Relaxed structures: BaFe2P2

Hydrostatic pressure was applied to BaFe2P2. The atoms and the lattice relaxed at each pressure.

BaFe2P2 (I4/mmm), relaxed in PBEsol (GPAW):
{"group": "I4/mmm", "cell": {"a": 3.788, "c": 12.134}, "sites": [["Ba", "2a", 0, 0, 0], ["Fe", "4d", 0, 0.5, 0.25], ["P", "4e", 0, 0, 0.3405]]}

BaFe2P2 (I4/mmm), relaxed in r2SCAN (GPAW):
{"group": "I4/mmm", "cell": {"a": 3.801, "c": 12.396}, "sites": [["Ba", "2a", 0, 0, 0], ["Fe", "4d", 0, 0.5, 0.25], ["P", "4e", 0, 0, 0.3381]]}

BaFe2P2 (I4/mmm), relaxed in rev-vdW-DF2 (CP2K):
{"group": "I4/mmm", "cell": {"a": 3.824, "c": 12.274}, "sites": [["Ba", "2a", 0, 0, 0], ["Fe", "4d", 0, 0.5, 0.25], ["P", "4e", 0, 0, 0.3395]]}

BaFe2P2 (I4/mmm), at 2.5 GPa, relaxed in PBEsol (GPAW):
{"group": "I4/mmm", "cell": {"a": 3.769, "c": 11.959}, "sites": [["Ba", "2a", 0, 0, 0], ["Fe", "4d", 0, 0.5, 0.25], ["P", "4e", 0, 0, 0.3418]]}

BaFe2P2 (I4/mmm), at 5 GPa, relaxed in PBEsol (GPAW):
{"group": "I4/mmm", "cell": {"a": 3.751, "c": 11.799}, "sites": [["Ba", "2a", 0, 0, 0], ["Fe", "4d", 0, 0.5, 0.25], ["P", "4e", 0, 0, 0.343]]}

BaFe2P2 (I4/mmm), at 10 GPa, relaxed in PBEsol (GPAW):
{"group": "I4/mmm", "cell": {"a": 3.723, "c": 11.509}, "sites": [["Ba", "2a", 0, 0, 0], ["Fe", "4d", 0, 0.5, 0.25], ["P", "4e", 0, 0, 0.3451]]}

BaFe2P2 (I4/mmm), at 10 GPa, relaxed in r2SCAN (GPAW):
{"group": "I4/mmm", "cell": {"a": 3.729, "c": 11.805}, "sites": [["Ba", "2a", 0, 0, 0], ["Fe", "4d", 0, 0.5, 0.25], ["P", "4e", 0, 0, 0.3422]]}

BaFe2P2 (I4/mmm), at 10 GPa, relaxed in rev-vdW-DF2 (CP2K):
{"group": "I4/mmm", "cell": {"a": 3.753, "c": 11.647}, "sites": [["Ba", "2a", 0, 0, 0], ["Fe", "4d", 0, 0.5, 0.25], ["P", "4e", 0, 0, 0.3438]]}
